Relaxed structures: MnCo2Sn

In MnCo2Sn, one Sn atom in 8 was replaced by Mg or Pt. All runs used one cell of 32 atoms, in which the atoms and the lattice relaxed.

Mg substituting for Sn in MnCo2Sn (Fm-3m), 1 in 8, spin-polarized, relaxed in r2SCAN:
{"group": "Fm-3m", "cell": {"a": 11.87}, "sites": [["Co", "32f", 0.1245, 0.1245, 0.3755], ["Co", "32f", 0.1248, 0.1248, 0.1248], ["Mg", "4b", 0, 0, 0.5], ["Mn", "8c", 0.25, 0.25, 0.25], ["Mn", "24e", 0, 0, 0.253], ["Sn", "4a", 0, 0, 0], ["Sn", "24d", 0, 0.25, 0.25]]}

Mg substituting for Sn in MnCo2Sn (Fm-3m), 1 in 8, spin-polarized, relaxed in PBEsol:
{"group": "Fm-3m", "cell": {"a": 11.758}, "sites": [["Co", "32f", 0.1242, 0.1242, 0.3758], ["Co", "32f", 0.1248, 0.1248, 0.1248], ["Mg", "4b", 0, 0, 0.5], ["Mn", "8c", 0.25, 0.25, 0.25], ["Mn", "24e", 0, 0, 0.253], ["Sn", "4a", 0, 0, 0], ["Sn", "24d", 0, 0.25, 0.25]]}

Mg substituting for Sn in MnCo2Sn (Fm-3m), 1 in 8, spin-polarized, relaxed in r2SCAN+rVV10:
{"group": "Fm-3m", "cell": {"a": 11.828}, "sites": [["Co", "32f", 0.1244, 0.1244, 0.3756], ["Co", "32f", 0.1248, 0.1248, 0.1248], ["Mg", "4b", 0, 0, 0.5], ["Mn", "8c", 0.25, 0.25, 0.25], ["Mn", "24e", 0, 0, 0.253], ["Sn", "4a", 0, 0, 0], ["Sn", "24d", 0, 0.25, 0.25]]}

Pt substituting for Sn in MnCo2Sn (Fm-3m), 1 in 8, spin-polarized, relaxed in r2SCAN:
{"group": "Fm-3m", "cell": {"a": 11.917}, "sites": [["Co", "32f", 0.1217, 0.1217, 0.3783], ["Co", "32f", 0.1253, 0.1253, 0.1253], ["Mn", "8c", 0.25, 0.25, 0.25], ["Mn", "24e", 0, 0, 0.2487], ["Pt", "4b", 0, 0, 0.5], ["Sn", "4a", 0, 0, 0], ["Sn", "24d", 0, 0.25, 0.25]]}

Pt substituting for Sn in MnCo2Sn (Fm-3m), 1 in 8, spin-polarized, relaxed in PBEsol:
{"group": "Fm-3m", "cell": {"a": 11.78}, "sites": [["Co", "32f", 0.1235, 0.1235, 0.3765], ["Co", "32f", 0.1252, 0.1252, 0.1252], ["Mn", "8c", 0.25, 0.25, 0.25], ["Mn", "24e", 0, 0, 0.2534], ["Pt", "4b", 0, 0, 0.5], ["Sn", "4a", 0, 0, 0], ["Sn", "24d", 0, 0.25, 0.25]]}

Pt substituting for Sn in MnCo2Sn (Fm-3m), 1 in 8, spin-polarized, relaxed in r2SCAN+rVV10:
{"group": "Fm-3m", "cell": {"a": 11.876}, "sites": [["Co", "32f", 0.1218, 0.1218, 0.3782], ["Co", "32f", 0.1254, 0.1254, 0.1254], ["Mn", "8c", 0.25, 0.25, 0.25], ["Mn", "24e", 0, 0, 0.2487], ["Pt", "4b", 0, 0, 0.5], ["Sn", "4a", 0, 0, 0], ["Sn", "24d", 0, 0.25, 0.25]]}
